Relaxed structures: Al6P2AsSb3

In Al6P2AsSb3, every Al atom was replaced by B, Ga or In. Each began in the structure of Al6P2AsSb3, and the atoms and the lattice relaxed within its symmetry.

Al6P2AsSb3 (P3m1), relaxed in r2SCAN (VASP):
{"group": "P3m1", "cell": {"a": 4.13, "c": 20.484}, "sites": [["Al", "1a", 0, 0, 0.1488], ["Al", "1a", 0, 0, 0.5096], ["Al", "1a", 0, 0, 0.8487], ["Al", "1c", "2/3", "1/3", 0.3293], ["Al", "1c", "2/3", "1/3", 0.6676], ["Al", "1c", "2/3", "1/3", 0.9989], ["As", "1a", 0, 0, 0.6302], ["P", "1a", 0, 0, 0.9649], ["P", "1c", "2/3", "1/3", 0.1154], ["Sb", "1a", 0, 0, 0.2793], ["Sb", "1c", "2/3", "1/3", 0.4593], ["Sb", "1c", "2/3", "1/3", 0.7979]]}

Al6P2AsSb3 (P3m1), relaxed in HSE06 (VASP):
{"group": "P3m1", "cell": {"a": 4.126, "c": 20.438}, "sites": [["Al", "1a", 0, 0, 0.1488], ["Al", "1a", 0, 0, 0.5094], ["Al", "1a", 0, 0, 0.8486], ["Al", "1c", "2/3", "1/3", 0.3292], ["Al", "1c", "2/3", "1/3", 0.6676], ["Al", "1c", "2/3", "1/3", 0.9989], ["As", "1a", 0, 0, 0.6302], ["P", "1a", 0, 0, 0.9651], ["P", "1c", "2/3", "1/3", 0.1156], ["Sb", "1a", 0, 0, 0.2793], ["Sb", "1c", "2/3", "1/3", 0.4592], ["Sb", "1c", "2/3", "1/3", 0.798]]}

Al6P2AsSb3 (P3m1), relaxed in PBEsol+D3(BJ) (SIESTA):
{"group": "P3m1", "cell": {"a": 4.103, "c": 20.336}, "sites": [["Al", "1a", 0, 0, 0.1484], ["Al", "1a", 0, 0, 0.5095], ["Al", "1a", 0, 0, 0.849], ["Al", "1c", "2/3", "1/3", 0.3292], ["Al", "1c", "2/3", "1/3", 0.6679], ["Al", "1c", "2/3", "1/3", 0.9987], ["As", "1a", 0, 0, 0.6305], ["P", "1a", 0, 0, 0.9657], ["P", "1c", "2/3", "1/3", 0.1158], ["Sb", "1a", 0, 0, 0.2787], ["Sb", "1c", "2/3", "1/3", 0.4588], ["Sb", "1c", "2/3", "1/3", 0.798]]}

B6P2AsSb3 (P3m1), relaxed in r2SCAN (VASP):
{"group": "P3m1", "cell": {"a": 3.486, "c": 17.346}, "sites": [["As", "1a", 0, 0, 0.6284], ["B", "1a", 0, 0, 0.1491], ["B", "1a", 0, 0, 0.5093], ["B", "1a", 0, 0, 0.8492], ["B", "1c", "2/3", "1/3", 0.3304], ["B", "1c", "2/3", "1/3", 0.6674], ["B", "1c", "2/3", "1/3", 0.9989], ["P", "1a", 0, 0, 0.9617], ["P", "1c", "2/3", "1/3", 0.1138], ["Sb", "1a", 0, 0, 0.282], ["Sb", "1c", "2/3", "1/3", 0.4605], ["Sb", "1c", "2/3", "1/3", 0.7993]]}

B6P2AsSb3 (P3m1), relaxed in PBEsol (VASP):
{"group": "P3m1", "cell": {"a": 3.472, "c": 17.28}, "sites": [["As", "1a", 0, 0, 0.6288], ["B", "1a", 0, 0, 0.1484], ["B", "1a", 0, 0, 0.5095], ["B", "1a", 0, 0, 0.8497], ["B", "1c", "2/3", "1/3", 0.3303], ["B", "1c", "2/3", "1/3", 0.6676], ["B", "1c", "2/3", "1/3", 0.9988], ["P", "1a", 0, 0, 0.9624], ["P", "1c", "2/3", "1/3", 0.1139], ["Sb", "1a", 0, 0, 0.2812], ["Sb", "1c", "2/3", "1/3", 0.4601], ["Sb", "1c", "2/3", "1/3", 0.7994]]}

B6P2AsSb3 (P3m1), relaxed in HSE06 (VASP):
{"group": "P3m1", "cell": {"a": 3.471, "c": 17.262}, "sites": [["As", "1a", 0, 0, 0.6285], ["B", "1a", 0, 0, 0.1492], ["B", "1a", 0, 0, 0.5091], ["B", "1a", 0, 0, 0.849], ["B", "1c", "2/3", "1/3", 0.3304], ["B", "1c", "2/3", "1/3", 0.6674], ["B", "1c", "2/3", "1/3", 0.9988], ["P", "1a", 0, 0, 0.9619], ["P", "1c", "2/3", "1/3", 0.114], ["Sb", "1a", 0, 0, 0.282], ["Sb", "1c", "2/3", "1/3", 0.4604], ["Sb", "1c", "2/3", "1/3", 0.7992]]}

B6P2AsSb3 (P3m1), relaxed in PBEsol+D3(BJ) (SIESTA):
{"group": "P3m1", "cell": {"a": 3.463, "c": 17.243}, "sites": [["As", "1a", 0, 0, 0.6287], ["B", "1a", 0, 0, 0.1487], ["B", "1a", 0, 0, 0.5091], ["B", "1a", 0, 0, 0.8494], ["B", "1c", "2/3", "1/3", 0.3302], ["B", "1c", "2/3", "1/3", 0.6679], ["B", "1c", "2/3", "1/3", 0.9988], ["P", "1a", 0, 0, 0.9627], ["P", "1c", "2/3", "1/3", 0.1143], ["Sb", "1a", 0, 0, 0.2812], ["Sb", "1c", "2/3", "1/3", 0.4599], ["Sb", "1c", "2/3", "1/3", 0.7991]]}

Ga6P2AsSb3 (P3m1), relaxed in r2SCAN (VASP):
{"group": "P3m1", "cell": {"a": 4.114, "c": 20.394}, "sites": [["As", "1a", 0, 0, 0.6295], ["Ga", "1a", 0, 0, 0.1495], ["Ga", "1a", 0, 0, 0.509], ["Ga", "1a", 0, 0, 0.848], ["Ga", "1c", "2/3", "1/3", 0.3298], ["Ga", "1c", "2/3", "1/3", 0.6681], ["Ga", "1c", "2/3", "1/3", 0.9986], ["P", "1a", 0, 0, 0.9639], ["P", "1c", "2/3", "1/3", 0.1158], ["Sb", "1a", 0, 0, 0.2805], ["Sb", "1c", "2/3", "1/3", 0.4592], ["Sb", "1c", "2/3", "1/3", 0.7981]]}

Ga6P2AsSb3 (P3m1), relaxed in PBEsol (VASP):
{"group": "P3m1", "cell": {"a": 4.101, "c": 20.33}, "sites": [["As", "1a", 0, 0, 0.6296], ["Ga", "1a", 0, 0, 0.1493], ["Ga", "1a", 0, 0, 0.5089], ["Ga", "1a", 0, 0, 0.8482], ["Ga", "1c", "2/3", "1/3", 0.3296], ["Ga", "1c", "2/3", "1/3", 0.6681], ["Ga", "1c", "2/3", "1/3", 0.9986], ["P", "1a", 0, 0, 0.9643], ["P", "1c", "2/3", "1/3", 0.116], ["Sb", "1a", 0, 0, 0.2802], ["Sb", "1c", "2/3", "1/3", 0.459], ["Sb", "1c", "2/3", "1/3", 0.7982]]}

Ga6P2AsSb3 (P3m1), relaxed in PBEsol+D3(BJ) (SIESTA):
{"group": "P3m1", "cell": {"a": 4.085, "c": 20.245}, "sites": [["As", "1a", 0, 0, 0.6298], ["Ga", "1a", 0, 0, 0.1492], ["Ga", "1a", 0, 0, 0.509], ["Ga", "1a", 0, 0, 0.8482], ["Ga", "1c", "2/3", "1/3", 0.3296], ["Ga", "1c", "2/3", "1/3", 0.6682], ["Ga", "1c", "2/3", "1/3", 0.9985], ["P", "1a", 0, 0, 0.9646], ["P", "1c", "2/3", "1/3", 0.1161], ["Sb", "1a", 0, 0, 0.2798], ["Sb", "1c", "2/3", "1/3", 0.4588], ["Sb", "1c", "2/3", "1/3", 0.798]]}

In6P2AsSb3 (P3m1), relaxed in r2SCAN (VASP):
{"group": "P3m1", "cell": {"a": 4.42, "c": 21.865}, "sites": [["As", "1a", 0, 0, 0.6298], ["In", "1a", 0, 0, 0.1495], ["In", "1a", 0, 0, 0.5089], ["In", "1a", 0, 0, 0.8476], ["In", "1c", "2/3", "1/3", 0.3296], ["In", "1c", "2/3", "1/3", 0.6681], ["In", "1c", "2/3", "1/3", 0.9985], ["P", "1a", 0, 0, 0.9648], ["P", "1c", "2/3", "1/3", 0.1167], ["Sb", "1a", 0, 0, 0.2801], ["Sb", "1c", "2/3", "1/3", 0.4587], ["Sb", "1c", "2/3", "1/3", 0.7977]]}

In6P2AsSb3 (P3m1), relaxed in PBEsol (VASP):
{"group": "P3m1", "cell": {"a": 4.398, "c": 21.739}, "sites": [["As", "1a", 0, 0, 0.63], ["In", "1a", 0, 0, 0.1488], ["In", "1a", 0, 0, 0.5088], ["In", "1a", 0, 0, 0.8481], ["In", "1c", "2/3", "1/3", 0.3293], ["In", "1c", "2/3", "1/3", 0.6684], ["In", "1c", "2/3", "1/3", 0.9984], ["P", "1a", 0, 0, 0.9654], ["P", "1c", "2/3", "1/3", 0.1168], ["Sb", "1a", 0, 0, 0.2795], ["Sb", "1c", "2/3", "1/3", 0.4584], ["Sb", "1c", "2/3", "1/3", 0.798]]}

In6P2AsSb3 (P3m1), relaxed in PBEsol+D3(BJ) (SIESTA):
{"group": "P3m1", "cell": {"a": 4.375, "c": 21.633}, "sites": [["As", "1a", 0, 0, 0.6302], ["In", "1a", 0, 0, 0.1488], ["In", "1a", 0, 0, 0.5089], ["In", "1a", 0, 0, 0.8481], ["In", "1c", "2/3", "1/3", 0.3294], ["In", "1c", "2/3", "1/3", 0.6685], ["In", "1c", "2/3", "1/3", 0.9983], ["P", "1a", 0, 0, 0.9656], ["P", "1c", "2/3", "1/3", 0.117], ["Sb", "1a", 0, 0, 0.2792], ["Sb", "1c", "2/3", "1/3", 0.4583], ["Sb", "1c", "2/3", "1/3", 0.7978]]}

Ga6P2AsSb3 (P3m1), held on the lattice of Al6P2AsSb3, relaxed in r2SCAN (VASP):
{"group": "P3m1", "cell": {"a": 4.13, "c": 20.484}, "sites": [["As", "1a", 0, 0, 0.6294], ["Ga", "1a", 0, 0, 0.1496], ["Ga", "1a", 0, 0, 0.509], ["Ga", "1a", 0, 0, 0.8479], ["Ga", "1c", "2/3", "1/3", 0.3298], ["Ga", "1c", "2/3", "1/3", 0.6681], ["Ga", "1c", "2/3", "1/3", 0.9986], ["P", "1a", 0, 0, 0.9638], ["P", "1c", "2/3", "1/3", 0.1157], ["Sb", "1a", 0, 0, 0.2807], ["Sb", "1c", "2/3", "1/3", 0.4593], ["Sb", "1c", "2/3", "1/3", 0.7982]]}

Ga6P2AsSb3 (P3m1), held on the lattice of Al6P2AsSb3, relaxed in PBEsol (VASP):
{"group": "P3m1", "cell": {"a": 4.124, "c": 20.44}, "sites": [["As", "1a", 0, 0, 0.6295], ["Ga", "1a", 0, 0, 0.1493], ["Ga", "1a", 0, 0, 0.5088], ["Ga", "1a", 0, 0, 0.8482], ["Ga", "1c", "2/3", "1/3", 0.3296], ["Ga", "1c", "2/3", "1/3", 0.6682], ["Ga", "1c", "2/3", "1/3", 0.9986], ["P", "1a", 0, 0, 0.9642], ["P", "1c", "2/3", "1/3", 0.1159], ["Sb", "1a", 0, 0, 0.2803], ["Sb", "1c", "2/3", "1/3", 0.4591], ["Sb", "1c", "2/3", "1/3", 0.7983]]}

Ga6P2AsSb3 (P3m1), held on the lattice of Al6P2AsSb3, relaxed in HSE06 (VASP):
{"group": "P3m1", "cell": {"a": 4.126, "c": 20.436}, "sites": [["As", "1a", 0, 0, 0.6288], ["Ga", "1a", 0, 0, 0.1515], ["Ga", "1a", 0, 0, 0.5077], ["Ga", "1a", 0, 0, 0.8467], ["Ga", "1c", "2/3", "1/3", 0.33], ["Ga", "1c", "2/3", "1/3", 0.6682], ["Ga", "1c", "2/3", "1/3", 0.9984], ["P", "1a", 0, 0, 0.9633], ["P", "1c", "2/3", "1/3", 0.1158], ["Sb", "1a", 0, 0, 0.2819], ["Sb", "1c", "2/3", "1/3", 0.4596], ["Sb", "1c", "2/3", "1/3", 0.7982]]}

Ga6P2AsSb3 (P3m1), held on the lattice of Al6P2AsSb3, relaxed in PBEsol+D3(BJ) (SIESTA):
{"group": "P3m1", "cell": {"a": 4.102, "c": 20.337}, "sites": [["As", "1a", 0, 0, 0.6297], ["Ga", "1a", 0, 0, 0.1493], ["Ga", "1a", 0, 0, 0.5089], ["Ga", "1a", 0, 0, 0.8482], ["Ga", "1c", "2/3", "1/3", 0.3296], ["Ga", "1c", "2/3", "1/3", 0.6683], ["Ga", "1c", "2/3", "1/3", 0.9985], ["P", "1a", 0, 0, 0.9645], ["P", "1c", "2/3", "1/3", 0.1161], ["Sb", "1a", 0, 0, 0.28], ["Sb", "1c", "2/3", "1/3", 0.4589], ["Sb", "1c", "2/3", "1/3", 0.7981]]}
